Relaxed structures: HfSi2

In HfSi2, every Hf atom was replaced by Sc or Ta. Each began in the structure of HfSi2, and the atoms and the lattice relaxed within its symmetry.

HfSi2 (Cmcm), relaxed in OFR2 (VASP):
{"group": "Cmcm", "cell": {"a": 3.647, "b": 14.506, "c": 3.635}, "sites": [["Hf", "4c", 0, 0.1056, 0.75], ["Si", "4c", 0, 0.2502, 0.25], ["Si", "4c", 0, 0.4464, 0.75]]}

TaSi2 (Cmcm), relaxed in rev-vdW-DF2 (Quantum ESPRESSO):
{"group": "Cmcm", "cell": {"a": 3.558, "b": 14.273, "c": 3.575}, "sites": [["Si", "4c", 0, 0.2498, 0.75], ["Si", "4c", 0, 0.4419, 0.25], ["Ta", "4c", 0, 0.1111, 0.25]]}

TaSi2 (Cmcm), held on the lattice of HfSi2, relaxed in OFR2 (VASP):
{"group": "Cmcm", "cell": {"a": 3.647, "b": 14.507, "c": 3.635}, "sites": [["Si", "4c", 0, 0.25, 0.75], ["Si", "4c", 0, 0.4426, 0.25], ["Ta", "4c", 0, 0.1132, 0.25]]}
